Relaxed structures: Cr8Co

Films of Cr8Co were cut with (100) or (110) faces. Each has the bulk's composition, and bare surfaces. The in-plane lattice was held at the bulk's, and all atoms relaxed.

The (100) surface of Cr8Co (I4/mmm), 8.4 Å film, spin-polarized, relaxed in r2SCAN (doubtful):
18
Lattice="8.4905 0 0 0 2.8377 0 0 0 20.0495" pbc="T T F"
Cr 0 0 6.341
Cr 2.846 0 6.343
Cr 5.644 0 6.343
Cr 1.439 1.419 7.849
Cr 7.052 1.419 7.849
Co 4.245 1.419 7.912
Cr 0 0 9.315
Cr 2.846 0 9.302
Cr 5.644 0 9.302
Cr 1.399 1.419 10.747
Cr 4.245 1.419 10.735
Cr 7.091 1.419 10.747
Co 0 0 12.137
Cr 2.806 0 12.2
Cr 5.684 0 12.2
Cr 1.399 1.419 13.707
Cr 4.245 1.419 13.709
Cr 7.091 1.419 13.707

The (100) surface of Cr8Co (I4/mmm), 8.4 Å film, spin-polarized, relaxed in PBEsol (doubtful):
18
Lattice="8.4207 0 0 0 2.8191 0 0 0 20.0495" pbc="T T F"
Cr 0 0 6.619
Cr 2.793 0 6.559
Cr 5.628 0 6.559
Cr 1.415 1.41 7.862
Co 4.21 1.41 7.932
Cr 7.006 1.41 7.862
Cr 0 0 9.371
Cr 2.779 0 9.376
Cr 5.642 0 9.376
Cr 1.431 1.41 10.673
Cr 4.21 1.41 10.678
Cr 6.989 1.41 10.673
Co 0 0 12.117
Cr 2.796 0 12.187
Cr 5.625 0 12.187
Cr 4.21 1.41 13.431
Cr 1.417 1.41 13.491
Cr 7.003 1.41 13.491

The (110) surface of Cr8Co (I4/mmm), 11.9 Å film, spin-polarized, relaxed in r2SCAN (doubtful):
18
Lattice="2.8377 0 0 -1.4189 6.0037 0 0 0 22.9686" pbc="T T F"
Cr 0 0 6.322
Cr 1.419 1.912 6.507
Cr 0 4.091 6.507
Co 1.419 0 8.468
Cr 0 1.955 8.466
Cr 1.419 4.048 8.466
Cr 0 0 10.459
Cr 1.419 1.994 10.484
Cr 0 4.01 10.484
Cr 1.419 0 12.51
Cr 0 1.994 12.484
Cr 1.419 4.01 12.484
Co 0 0 14.501
Cr 1.419 1.955 14.503
Cr 0 4.048 14.503
Cr 0 1.912 16.461
Cr 1.419 4.091 16.461
Cr 1.419 0 16.646

The (110) surface of Cr8Co (I4/mmm), 11.9 Å film, spin-polarized, relaxed in PBEsol (doubtful):
18
Lattice="2.8191 0 0 -1.4096 5.9543 0 0 0 22.9686" pbc="T T F"
Cr 0 0 6.498
Cr 1.41 1.93 6.638
Cr 0 4.024 6.638
Co 1.41 0 8.531
Cr 0 1.978 8.475
Cr 1.41 3.976 8.475
Cr 0 0 10.509
Cr 1.41 1.981 10.48
Cr 0 3.973 10.48
Cr 1.41 0 12.46
Cr 0 1.981 12.488
Cr 1.41 3.973 12.488
Co 0 0 14.437
Cr 1.41 1.978 14.494
Cr 0 3.976 14.494
Cr 0 1.93 16.33
Cr 1.41 4.024 16.33
Cr 1.41 0 16.471
